Trigonal PbAl2SnO6 from first principles

The starting structure is that of BiFeO3 (R3c), with Fe replaced by Al and Bi replaced by equal parts of Pb and Sn in one ordered arrangement.

Method
We optimised the atoms and lattice with plane-wave PBE in VASP, keeping the symmetry. For comparison we relaxed it with the machine-learned potential MACE-MPA-0+D3(BJ).

Computing times, on virtual CPUs of a shared server
Method | k-points | One run
PBE (VASP) | 6×6×6 | not given
rSCAN (VASP) | 6×6×6 | not given
HSE06@PBE (GPAW) | 3×3×3 | 1.9 min on 2 CPUs
MACE-MPA-0+D3(BJ) | n/a | under 1 s on 1 CPU
One run is the wall time to compute the 10-atom cell from scratch, at fixed geometry with those k-points, plus any analysis of its bands, orbitals and charges, which differs between methods.

Properties
Property | Method and value
Formation energy (eV/atom) | PBE gives −2.064, MACE-MPA-0+D3(BJ) gives −2.302
Bulk modulus (GPa) | PBE gives 147, MACE-MPA-0+D3(BJ) gives 167
Shear modulus (GPa) | PBE gives 72, MACE-MPA-0+D3(BJ) gives 78

Stability
At 0 K, PBE finds no imaginary vibration at the zone centre.

Structure
data_PbAl2SnO6
_symmetry_space_group_name_H-M 'R3'
_symmetry_Int_Tables_number 146
_cell_length_a 5.315
_cell_length_b 5.315
_cell_length_c 13.841
_cell_angle_alpha 90
_cell_angle_beta 90
_cell_angle_gamma 120
loop_
_atom_site_label
_atom_site_fract_x
_atom_site_fract_y
_atom_site_fract_z
O1 0.3302 0.2868 0.208
O2 0.0133 0.4611 0.0474
Al1 0 0 0.7826
Al2 0 0 0.2824
Sn1 0 0 0.4918
Pb1 0 0 0.0234

Al has 6 O at 1.87 to 2.11 Å; Sn has 6 O at 2.12 to 2.14 Å; Pb has 6 O at 2.44 to 2.66 Å.